Relaxed structures: Mn2CoSn

In Mn2CoSn, one Mn atom in 16 (next to 4 Mn and 4 Sn) was replaced by Ti or Cr. All runs used one cell of 32 atoms, in which the atoms and the lattice relaxed.

Ti substituting for Mn (next to 4 Mn and 4 Sn) in Mn2CoSn (F-43m), 1 in 16, spin-polarized, relaxed in r2SCAN (doubtful: the run may have ended in a false, metastable or unconverged electronic or spin state):
{"group": "F-43m", "cell": {"a": 12.429}, "sites": [["Co", "4c", 0.25, 0.25, 0.25], ["Co", "4d", 0.25, 0.25, 0.75], ["Co", "24f", 0, 0, 0.2505], ["Mn", "4b", 0, 0, 0.5], ["Mn", "16e", 0.1252, 0.1252, 0.6252], ["Mn", "16e", 0.1259, 0.1259, 0.1259], ["Mn", "24g", 0.0002, 0.25, 0.25], ["Sn", "16e", 0.125, 0.125, 0.375], ["Sn", "16e", 0.126, 0.126, 0.874], ["Ti", "4a", 0, 0, 0]]}

Ti substituting for Mn (next to 4 Mn and 4 Sn) in Mn2CoSn (F-43m), 1 in 16, spin-polarized, relaxed in PBEsol (doubtful):
{"group": "F-43m", "cell": {"a": 11.93}, "sites": [["Co", "4c", 0.25, 0.25, 0.25], ["Co", "4d", 0.25, 0.25, 0.75], ["Co", "24f", 0, 0, 0.2493], ["Mn", "4b", 0, 0, 0.5], ["Mn", "16e", 0.1241, 0.1241, 0.6241], ["Mn", "16e", 0.1264, 0.1264, 0.1264], ["Mn", "24g", 0.0005, 0.25, 0.25], ["Sn", "16e", 0.1234, 0.1234, 0.3766], ["Sn", "16e", 0.1276, 0.1276, 0.8724], ["Ti", "4a", 0, 0, 0]]}

Cr substituting for Mn (next to 4 Mn and 4 Sn) in Mn2CoSn (F-43m), 1 in 16, spin-polarized, relaxed in r2SCAN (doubtful: the run may have ended in a false, metastable or unconverged electronic or spin state):
{"group": "F-43m", "cell": {"a": 12.398}, "sites": [["Co", "4c", 0.25, 0.25, 0.25], ["Co", "4d", 0.25, 0.25, 0.75], ["Co", "24f", 0, 0, 0.2519], ["Cr", "4a", 0, 0, 0], ["Mn", "4b", 0, 0, 0.5], ["Mn", "16e", 0.1248, 0.1248, 0.6248], ["Mn", "16e", 0.1259, 0.1259, 0.1259], ["Mn", "24g", 0.0013, 0.25, 0.75], ["Sn", "16e", 0.1241, 0.1241, 0.8759], ["Sn", "16e", 0.1255, 0.1255, 0.3745]]}

Cr substituting for Mn (next to 4 Mn and 4 Sn) in Mn2CoSn (F-43m), 1 in 16, spin-polarized, relaxed in PBEsol (doubtful):
{"group": "F-43m", "cell": {"a": 11.863}, "sites": [["Co", "4c", 0.25, 0.25, 0.25], ["Co", "4d", 0.25, 0.25, 0.75], ["Co", "24f", 0, 0, 0.2482], ["Cr", "4a", 0, 0, 0], ["Mn", "4b", 0, 0, 0.5], ["Mn", "16e", 0.1244, 0.1244, 0.6244], ["Mn", "16e", 0.1247, 0.1247, 0.1247], ["Mn", "24g", 0.0008, 0.25, 0.25], ["Sn", "16e", 0.1237, 0.1237, 0.3763], ["Sn", "16e", 0.1268, 0.1268, 0.8732]]}
